Relaxed structures: Hf3ZrO8

One point defect at a time was put into Hf3ZrO8: O vacancy (site 4 of 6); O vacancy (site 5 of 6); Hf vacancy (site 1 of 2). The perfect cell has 24 atoms. Its lattice was held, and the atoms relaxed.

A neutral O vacancy (site 4 of 6) in Hf3ZrO8 (Amm2), 24-atom cell, relaxed in PBEsol:
23
Lattice="0 7.1421 0 7.1435 0 0 -3.5717 3.5711 -5.1687" pbc="T T T"
Hf -1.803 7.142 -5.163
Hf 1.803 7.142 -5.163
O -1.859 5.344 -4.126
O 1.859 5.344 -4.126
O -1.859 8.94 -4.126
O 1.859 8.94 -4.126
O 0 3.571 -3.619
O 0 7.142 -3.616
O 3.572 7.142 -3.615
Hf 0 1.8 -2.562
Hf 3.572 1.835 -2.616
Hf 0 5.342 -2.562
Hf 3.572 5.307 -2.616
O 1.781 1.812 -1.555
O 5.363 1.812 -1.555
O 1.781 5.33 -1.555
O 5.363 5.33 -1.555
O 3.572 3.571 -1.053
O 0 3.571 -1.041
O 0 7.142 -0.994
O 3.572 7.142 -1.045
Zr 1.802 7.142 -0.009
Zr 5.342 7.142 -0.009

A neutral O vacancy (site 5 of 6) in Hf3ZrO8 (Amm2), 24-atom cell, relaxed in PBEsol:
23
Lattice="0 7.1421 0 7.1435 0 0 -3.5717 3.5711 -5.1687" pbc="T T T"
Zr -1.772 3.571 -5.141
Zr 1.772 3.571 -5.141
O -1.77 5.357 -4.134
O 1.77 5.357 -4.134
O -1.77 8.927 -4.134
O 1.77 8.927 -4.134
O 0 3.571 -3.624
O 3.572 3.571 -3.562
O 0 7.142 -3.637
O 3.572 7.142 -3.612
Hf 0 1.804 -2.574
Hf 0 5.338 -2.574
Hf 3.572 5.377 -2.595
Hf 3.572 8.908 -2.595
O 1.807 1.869 -1.55
O 5.336 1.869 -1.55
O 1.807 5.273 -1.55
O 5.336 5.273 -1.55
O 0 3.571 -1.03
O 0 7.142 -1.044
O 3.572 7.142 -1.047
Hf 1.846 3.571 -0.038
Hf 5.298 3.571 -0.038

A neutral Hf vacancy (site 1 of 2) in Hf3ZrO8 (Amm2), 24-atom cell, spin-polarized, relaxed in PBEsol:
23
Lattice="0 7.1421 0 7.1435 0 0 -3.5717 3.5711 -5.1687" pbc="T T T"
Zr -1.782 3.578 -5.168
Zr 1.782 3.578 -5.168
O -1.536 5.358 -4.058
O 1.536 5.358 -4.058
O -2.016 8.917 -3.954
O 2.016 8.917 -3.954
O 3.572 3.639 -3.874
O 3.572 7.053 -3.888
O 0 3.388 -3.78
O 0 7.328 -3.807
Hf 0 5.357 -2.68
Hf 0 8.917 -2.585
Hf 3.572 1.794 -2.489
O 1.599 1.809 -1.374
O 5.544 1.809 -1.374
O 1.863 5.338 -1.29
O 5.281 5.338 -1.29
O 0 3.828 -1.196
O 0 6.932 -1.231
O 3.572 3.314 -1.104
O 3.572 7.388 -1.118
Hf 1.799 3.561 0
Hf 5.344 3.561 0
